Relaxed structures: SnGe

In SnGe, every Sn atom was replaced by Si, Ti, Ta or Pb. Each began in the structure of SnGe, and the atoms and the lattice relaxed within its symmetry.

SnGe (P63mc), relaxed in rSCAN (GPAW):
{"group": "P6_3mc", "cell": {"a": 4.315, "c": 7.115}, "sites": [["Ge", "2b", "1/3", "2/3", 0.3751], ["Sn", "2b", "1/3", "2/3", 0.0009]]}

TiGe (P63/mmc), relaxed in rSCAN (GPAW):
{"group": "P6_3/mmc", "cell": {"a": 4.42, "c": 5.028}, "sites": [["Ge", "2c", "1/3", "2/3", 0.25], ["Ti", "2d", "1/3", "2/3", 0.75]]}

TaGe (P63/mmc), unstable to distortion according to a learned potential, relaxed in LDA (VASP):
{"group": "P6_3/mmc", "cell": {"a": 4.41, "c": 5.035}, "sites": [["Ge", "2c", "1/3", "2/3", 0.25], ["Ta", "2d", "1/3", "2/3", 0.75]]}

TaGe (P63/mmc), unstable to distortion according to a learned potential, relaxed in rSCAN (GPAW):
{"group": "P6_3/mmc", "cell": {"a": 4.45, "c": 5.085}, "sites": [["Ge", "2c", "1/3", "2/3", 0.25], ["Ta", "2d", "1/3", "2/3", 0.75]]}

PbGe (P63mc), relaxed in LDA (VASP):
{"group": "P6_3mc", "cell": {"a": 4.431, "c": 7.309}, "sites": [["Ge", "2b", "1/3", "2/3", 0.375], ["Pb", "2b", "1/3", "2/3", 0.001]]}

PbGe (P63mc), relaxed in rSCAN (GPAW):
{"group": "P6_3mc", "cell": {"a": 4.464, "c": 7.351}, "sites": [["Ge", "2b", "1/3", "2/3", 0.3753], ["Pb", "2b", "1/3", "2/3", 0.0007]]}

PbGe (P63mc), held on the lattice of SnGe, relaxed in LDA (VASP):
{"group": "P6_3mc", "cell": {"a": 4.288, "c": 7.056}, "sites": [["Ge", "2b", "1/3", "2/3", 0.375], ["Pb", "2b", "1/3", "2/3", 0.001]]}

PbGe (P63mc), held on the lattice of SnGe, relaxed in rSCAN (GPAW):
{"group": "P6_3mc", "cell": {"a": 4.315, "c": 7.116}, "sites": [["Ge", "2b", "1/3", "2/3", 0.3749], ["Pb", "2b", "1/3", "2/3", 0.0011]]}
